Relaxed structures: SnPtO4

In SnPtO4, a fraction x of the Sn atoms was replaced by Ge. Every composition used one cell of 12 atoms with 2 of these sites, and the atoms and the lattice relaxed.

SnPtO4 (Cmmm), relaxed in WC (GPAW):
{"group": "Cmmm", "cell": {"a": 6.521, "b": 6.587, "c": 3.203}, "sites": [["O", "4g", 0.1959, 0.5, 0], ["O", "4j", 0, 0.185, 0.5], ["Pt", "2a", 0, 0, 0], ["Sn", "2c", 0, 0.5, 0.5]]}

SnPtO4 (Cmmm), relaxed in BEEF-vdW (VASP):
{"group": "Cmmm", "cell": {"a": 6.645, "b": 6.722, "c": 3.248}, "sites": [["O", "4g", 0.1952, 0.5, 0], ["O", "4j", 0, 0.1857, 0.5], ["Pt", "2a", 0, 0, 0], ["Sn", "2c", 0, 0.5, 0.5]]}

SnPtO4 (Cmmm), relaxed in r2SCAN+rVV10 (our DFT code):
{"group": "Cmmm", "cell": {"a": 6.521, "b": 6.573, "c": 3.195}, "sites": [["O", "4g", 0.1953, 0.5, 0], ["O", "4j", 0, 0.1863, 0.5], ["Pt", "2a", 0, 0, 0], ["Sn", "2c", 0, 0.5, 0.5]]}

SnPtO4 (Cmmm), relaxed in HISS (our DFT code):
{"group": "Cmmm", "cell": {"a": 6.493, "b": 6.543, "c": 3.15}, "sites": [["O", "4g", 0.1963, 0.5, 0], ["O", "4j", 0, 0.1863, 0.5], ["Pt", "2a", 0, 0, 0], ["Sn", "2c", 0, 0.5, 0.5]]}

SnPtO4 (Cmmm), relaxed in AM05 (SIESTA):
{"group": "Cmmm", "cell": {"a": 6.555, "b": 6.639, "c": 3.233}, "sites": [["O", "4g", 0.1976, 0.5, 0], ["O", "4j", 0, 0.1819, 0.5], ["Pt", "2a", 0, 0, 0], ["Sn", "2c", 0, 0.5, 0.5]]}

SnGePt2O8 (Immm), relaxed in PBEsol (our DFT code):
{"group": "Immm", "cell": {"a": 6.254, "b": 6.417, "c": 6.481}, "sites": [["Ge", "2d", 0, 0.5, 0], ["O", "4i", 0, 0, 0.188], ["O", "4j", 0, 0.5, 0.3044], ["O", "8n", 0.2357, 0.3101, 0], ["Pt", "4e", 0.2479, 0, 0], ["Sn", "2c", 0, 0, 0.5]]}

SnGePt2O8 (Immm), relaxed in WC (GPAW):
{"group": "Immm", "cell": {"a": 6.255, "b": 6.421, "c": 6.478}, "sites": [["Ge", "2d", 0, 0.5, 0], ["O", "4i", 0, 0, 0.1882], ["O", "4j", 0, 0.5, 0.3043], ["O", "8n", 0.2365, 0.3099, 0], ["Pt", "4e", 0.2479, 0, 0], ["Sn", "2c", 0, 0, 0.5]]}

SnGePt2O8 (Immm), relaxed in BEEF-vdW (VASP):
{"group": "Immm", "cell": {"a": 6.334, "b": 6.527, "c": 6.598}, "sites": [["Ge", "2d", 0, 0.5, 0], ["O", "4i", 0, 0, 0.1893], ["O", "4j", 0, 0.5, 0.3032], ["O", "8n", 0.2357, 0.3111, 0], ["Pt", "4e", 0.2478, 0, 0], ["Sn", "2c", 0, 0, 0.5]]}

SnGePt2O8 (Immm), relaxed in r2SCAN+rVV10 (our DFT code):
{"group": "Immm", "cell": {"a": 6.232, "b": 6.403, "c": 6.454}, "sites": [["Ge", "2d", 0, 0.5, 0], ["O", "4i", 0, 0, 0.1896], ["O", "4j", 0, 0.5, 0.3019], ["O", "8n", 0.2353, 0.311, 0], ["Pt", "4e", 0.2479, 0, 0], ["Sn", "2c", 0, 0, 0.5]]}

SnGePt2O8 (Immm), relaxed in HSE06 (our DFT code):
{"group": "Immm", "cell": {"a": 6.197, "b": 6.402, "c": 6.466}, "sites": [["Ge", "2d", 0, 0.5, 0], ["O", "4i", 0, 0, 0.1891], ["O", "4j", 0, 0.5, 0.3031], ["O", "8n", 0.2354, 0.3102, 0], ["Pt", "4e", 0.2478, 0, 0], ["Sn", "2c", 0, 0, 0.5]]}

SnGePt2O8 (Immm), relaxed in HISS (our DFT code):
{"group": "Immm", "cell": {"a": 6.152, "b": 6.37, "c": 6.421}, "sites": [["Ge", "2d", 0, 0.5, 0], ["O", "4i", 0, 0, 0.1895], ["O", "4j", 0, 0.5, 0.3024], ["O", "8n", 0.2354, 0.31, 0], ["Pt", "4e", 0.2478, 0, 0], ["Sn", "2c", 0, 0, 0.5]]}

SnGePt2O8 (Immm), relaxed in AM05 (SIESTA):
{"group": "Immm", "cell": {"a": 6.309, "b": 6.438, "c": 6.51}, "sites": [["Ge", "2d", 0, 0.5, 0], ["O", "4i", 0, 0, 0.1856], ["O", "4j", 0, 0.5, 0.3072], ["O", "8n", 0.2358, 0.3087, 0], ["Pt", "4e", 0.2479, 0, 0], ["Sn", "2c", 0, 0, 0.5]]}

GePtO4 (Cmmm), relaxed in r2SCAN (our DFT code):
{"group": "Cmmm", "cell": {"a": 6.325, "b": 6.338, "c": 3.029}, "sites": [["Ge", "2c", 0, 0.5, 0.5], ["O", "4h", 0.203, 0, 0.5], ["O", "4i", 0, 0.3152, 0], ["Pt", "2a", 0, 0, 0]]}

GePtO4 (Cmmm), relaxed in PBEsol (our DFT code):
{"group": "Cmmm", "cell": {"a": 6.33, "b": 6.334, "c": 3.04}, "sites": [["Ge", "2c", 0, 0.5, 0.5], ["O", "4h", 0.201, 0, 0.5], ["O", "4i", 0, 0.3144, 0], ["Pt", "2a", 0, 0, 0]]}

GePtO4 (Cmmm), relaxed in BEEF-vdW (VASP):
{"group": "Cmmm", "cell": {"a": 6.438, "b": 6.441, "c": 3.077}, "sites": [["Ge", "2c", 0, 0.5, 0.5], ["O", "4h", 0.2022, 0, 0.5], ["O", "4i", 0, 0.3153, 0], ["Pt", "2a", 0, 0, 0]]}

GePtO4 (Cmmm), relaxed in r2SCAN+rVV10 (our DFT code):
{"group": "Cmmm", "cell": {"a": 6.304, "b": 6.32, "c": 3.026}, "sites": [["Ge", "2c", 0, 0.5, 0.5], ["O", "4h", 0.2031, 0, 0.5], ["O", "4i", 0, 0.3151, 0], ["Pt", "2a", 0, 0, 0]]}

GePtO4 (Cmmm), relaxed in HSE06 (our DFT code):
{"group": "Cmmm", "cell": {"a": 6.31, "b": 6.317, "c": 3.012}, "sites": [["Ge", "2c", 0, 0.5, 0.5], ["O", "4h", 0.202, 0, 0.5], ["O", "4i", 0, 0.3145, 0], ["Pt", "2a", 0, 0, 0]]}

GePtO4 (Cmmm), relaxed in HISS (our DFT code):
{"group": "Cmmm", "cell": {"a": 6.266, "b": 6.283, "c": 2.992}, "sites": [["Ge", "2c", 0, 0.5, 0.5], ["O", "4h", 0.2025, 0, 0.5], ["O", "4i", 0, 0.3142, 0], ["Pt", "2a", 0, 0, 0]]}

GePtO4 (Cmmm), relaxed in AM05 (SIESTA):
{"group": "Cmmm", "cell": {"a": 6.347, "b": 6.352, "c": 3.068}, "sites": [["Ge", "2c", 0, 0.5, 0.5], ["O", "4h", 0.1983, 0, 0.5], ["O", "4i", 0, 0.313, 0], ["Pt", "2a", 0, 0, 0]]}
